Relaxed structures: CdZn3Sn2O8

One point defect at a time was put into CdZn3Sn2O8: O vacancy (next to 1 Sn and 3 Zn); Zn vacancy; Zn-on-Sn antisite. The perfect cell has 28 atoms. Its lattice was held, and the atoms relaxed.

CdZn3Sn2O8 (R-3m), relaxed in r2SCAN+D3(BJ):
{"group": "R-3m", "cell": {"a": 6.196, "c": 15.154}, "sites": [["Cd", "3a", 0, 0, 0], ["O", "6c", 0, 0, 0.2477], ["O", "18h", 0.0087, 0.5044, 0.7593], ["Sn", "6c", 0, 0, 0.3787], ["Zn", "9d", 0, 0.5, 0.5]]}

A neutral O vacancy (next to 1 Sn and 3 Zn) in CdZn3Sn2O8 (R-3m), 28-atom cell, relaxed in r2SCAN:
27
Lattice="-6.2153 0 0 -3.1076 -5.3826 0 0 3.5884 10.1336" pbc="T T T"
Sn -3.108 -1.794 0.698
O -3.108 -3.66 1.42
O -4.724 -0.861 1.42
O -1.492 -0.861 1.42
Zn -6.215 -1.676 2.633
Zn -4.764 0.838 2.633
Zn -1.452 0.838 2.633
O -7.715 -2.723 3.565
O -4.716 -2.723 3.565
O -3.108 0.063 3.565
O -6.215 0 3.883
Sn -3.108 -1.794 4.317
Cd -6.215 -3.588 5.039
Sn -6.215 0 5.93
O -3.108 -1.794 6.265
O -6.215 -1.887 6.441
O -4.581 0.943 6.441
O -1.634 0.943 6.441
Zn -3.108 0 7.622
Zn -4.662 2.691 7.622
Zn -1.554 2.691 7.622
O -7.787 -0.907 8.641
O -4.644 -0.907 8.641
O -6.215 1.815 8.641
O -3.108 1.794 8.867
Sn -6.215 0 9.621
Cd -3.108 -1.794 10.041

A neutral O vacancy (next to 1 Sn and 3 Zn) in CdZn3Sn2O8 (R-3m), 28-atom cell, relaxed in PBEsol:
27
Lattice="-6.213 0 0 -3.1065 -5.3806 0 0 3.5871 10.1175" pbc="T T T"
Sn -3.106 -1.794 0.694
O -3.106 -3.668 1.417
O -4.73 -0.856 1.417
O -1.483 -0.856 1.417
Zn -6.213 -1.674 2.63
Zn -4.763 0.837 2.63
Zn -1.45 0.837 2.63
O -7.704 -2.726 3.553
O -4.721 -2.726 3.553
O -3.106 0.071 3.553
O -6.213 0 3.872
Sn -3.106 -1.794 4.311
Cd -6.213 -3.587 5.029
Sn -6.213 0 5.925
O -3.106 -1.794 6.268
O -6.213 -1.895 6.436
O -4.572 0.948 6.436
O -1.641 0.948 6.436
Zn -3.106 -0.001 7.61
Zn -4.66 2.691 7.61
Zn -1.553 2.691 7.61
O -7.789 -0.91 8.627
O -4.637 -0.91 8.627
O -6.213 1.82 8.627
O -3.106 1.794 8.84
Sn -6.213 0 9.611
Cd -3.106 -1.794 10.024

A neutral O vacancy (next to 1 Sn and 3 Zn) in CdZn3Sn2O8 (R-3m), 28-atom cell, relaxed in r2SCAN+D3(BJ):
27
Lattice="-6.1964 0 0 -3.0982 -5.3662 0 0 3.5775 10.1025" pbc="T T T"
Sn -3.098 -1.789 0.693
O -3.098 -3.65 1.414
O -4.71 -0.858 1.414
O -1.486 -0.858 1.414
Zn -6.196 -1.674 2.62
Zn -4.747 0.837 2.62
Zn -1.449 0.837 2.62
O -7.692 -2.714 3.552
O -4.701 -2.714 3.552
O -3.098 0.062 3.552
O -6.196 0 3.87
Sn -3.098 -1.789 4.308
Cd -6.196 -3.577 5.02
Sn -6.196 0 5.913
O -3.098 -1.789 6.254
O -6.196 -1.883 6.421
O -4.566 0.941 6.421
O -1.631 0.941 6.421
Zn -3.098 0.001 7.599
Zn -4.647 2.683 7.599
Zn -1.55 2.683 7.599
O -7.759 -0.902 8.618
O -4.634 -0.902 8.618
O -6.196 1.805 8.618
O -3.098 1.789 8.835
Sn -6.196 0 9.607
Cd -3.098 -1.789 10.008

A neutral Zn vacancy in CdZn3Sn2O8 (R-3m), 28-atom cell, spin-polarized, relaxed in r2SCAN:
{"group": "C2/m", "cell": {"a": 10.765, "b": 6.215, "c": 10.75, "beta": 109.5}, "sites": [["Cd", "4i", 0.2371, 0.5, 0.7446], ["O", "4i", 0.1256, 0.5, 0.8866], ["O", "4i", 0.1276, 0, 0.8807], ["O", "4i", 0.1319, 0, 0.384], ["O", "4i", 0.1382, 0.5, 0.3778], ["O", "8j", 0.1265, 0.2373, 0.1119], ["O", "8j", 0.136, 0.243, 0.6148], ["Sn", "4i", 0.0629, 0, 0.6833], ["Sn", "4i", 0.0702, 0.5, 0.184], ["Zn", "2a", 0, 0, 0], ["Zn", "4e", 0.25, 0.25, 0], ["Zn", "4f", 0.25, 0.25, 0.5]]}

A neutral Zn vacancy in CdZn3Sn2O8 (R-3m), 28-atom cell, spin-polarized, relaxed in PBEsol:
{"group": "C2/m", "cell": {"a": 10.761, "b": 6.213, "c": 10.735, "beta": 109.52}, "sites": [["Cd", "4i", 0.2373, 0.5, 0.7446], ["O", "4i", 0.1265, 0.5, 0.8875], ["O", "4i", 0.1283, 0, 0.8827], ["O", "4i", 0.1323, 0, 0.384], ["O", "4i", 0.1392, 0.5, 0.3794], ["O", "8j", 0.1266, 0.2357, 0.1122], ["O", "8j", 0.1343, 0.2462, 0.6145], ["Sn", "4i", 0.0637, 0, 0.6839], ["Sn", "4i", 0.0702, 0.5, 0.1851], ["Zn", "2a", 0, 0, 0], ["Zn", "4e", 0.25, 0.25, 0], ["Zn", "4f", 0.25, 0.25, 0.5]]}

A neutral Zn vacancy in CdZn3Sn2O8 (R-3m), 28-atom cell, spin-polarized, relaxed in r2SCAN+D3(BJ):
{"group": "C2/m", "cell": {"a": 10.732, "b": 6.196, "c": 10.717, "beta": 109.5}, "sites": [["Cd", "4i", 0.2364, 0, 0.2445], ["O", "4i", 0.1257, 0, 0.3872], ["O", "4i", 0.1275, 0.5, 0.3807], ["O", "4i", 0.1326, 0.5, 0.8841], ["O", "4i", 0.1377, 0, 0.8783], ["O", "8j", 0.1266, 0.2631, 0.6122], ["O", "8j", 0.135, 0.2565, 0.1141], ["Sn", "4i", 0.0623, 0.5, 0.1831], ["Sn", "4i", 0.0703, 0, 0.6844], ["Zn", "2d", 0, 0.5, 0.5], ["Zn", "4e", 0.25, 0.25, 0], ["Zn", "4f", 0.25, 0.25, 0.5]]}

A neutral Zn-on-Sn antisite in CdZn3Sn2O8 (R-3m), 28-atom cell, spin-polarized, relaxed in r2SCAN:
28
Lattice="-6.2153 0 0 -3.1076 -5.3826 0 0 3.5884 10.1336" pbc="T T T"
Sn -3.108 -1.794 0.615
O -3.108 -3.647 1.348
O -4.712 -0.868 1.348
O -1.503 -0.868 1.348
O -6.215 -3.588 1.38
Zn -7.731 -4.463 2.488
Zn -4.7 -4.463 2.488
Zn -6.215 -1.838 2.488
O -7.735 -2.711 3.665
O -4.695 -2.711 3.665
O -3.108 0.039 3.665
O -6.215 0 3.755
Sn -3.108 -1.794 4.392
Cd -3.108 1.794 5.07
Sn -6.215 0 5.756
O -3.108 -1.794 6.372
O -6.215 -1.84 6.486
O -4.622 0.92 6.486
O -1.593 0.92 6.486
Zn -3.108 -0.007 7.634
Zn -4.668 2.695 7.634
Zn -1.548 2.695 7.634
O -7.82 -0.926 8.765
O -4.611 -0.926 8.765
O -3.108 1.794 8.781
O -6.215 1.853 8.765
Zn -6.215 0 9.55
Cd -3.108 -1.794 10.105

A neutral Zn-on-Sn antisite in CdZn3Sn2O8 (R-3m), 28-atom cell, spin-polarized, relaxed in PBEsol:
28
Lattice="-6.213 0 0 -3.1065 -5.3806 0 0 3.5871 10.1175" pbc="T T T"
Sn -3.106 -1.794 0.64
O -6.213 -3.587 1.353
O -3.106 -3.649 1.379
O -4.714 -0.866 1.379
O -1.499 -0.866 1.379
Zn -7.731 -4.463 2.476
Zn -4.695 -4.463 2.476
Zn -6.213 -1.834 2.476
O -7.719 -2.717 3.652
O -4.706 -2.717 3.652
O -3.106 0.054 3.652
O -6.213 0 3.76
Sn -3.106 -1.794 4.377
Cd -3.106 1.794 5.058
Sn -6.213 0 5.771
O -3.106 -1.794 6.362
O -6.213 -1.863 6.477
O -4.6 0.931 6.477
O -1.613 0.931 6.477
Zn -3.106 -0.015 7.643
Zn -4.673 2.698 7.643
Zn -1.54 2.698 7.643
O -7.81 -0.922 8.72
O -4.616 -0.922 8.72
O -6.213 1.844 8.72
O -3.106 1.794 8.777
Zn -6.213 0 9.482
Cd -3.106 -1.794 10.081

A neutral Zn-on-Sn antisite in CdZn3Sn2O8 (R-3m), 28-atom cell, spin-polarized, relaxed in r2SCAN+D3(BJ):
28
Lattice="-6.1964 0 0 -3.0982 -5.3662 0 0 3.5775 10.1025" pbc="T T T"
Sn -3.098 -1.789 0.613
O -3.098 -3.637 1.347
O -4.699 -0.865 1.347
O -1.498 -0.865 1.347
O -6.196 -3.577 1.373
Zn -7.709 -4.451 2.48
Zn -4.684 -4.451 2.48
Zn -6.196 -1.831 2.48
O -7.711 -2.703 3.651
O -4.682 -2.703 3.651
O -6.196 0 3.741
O -3.098 0.04 3.651
Sn -3.098 -1.789 4.38
Cd -3.098 1.789 5.054
Sn -6.196 0 5.739
O -3.098 -1.789 6.356
O -6.196 -1.836 6.466
O -4.606 0.918 6.466
O -1.59 0.918 6.466
Zn -3.098 -0.008 7.613
Zn -4.654 2.687 7.613
Zn -1.542 2.687 7.613
O -7.793 -0.922 8.738
O -4.599 -0.922 8.738
O -6.196 1.844 8.738
O -3.098 1.789 8.753
Zn -6.196 0 9.516
Cd -3.098 -1.789 10.072
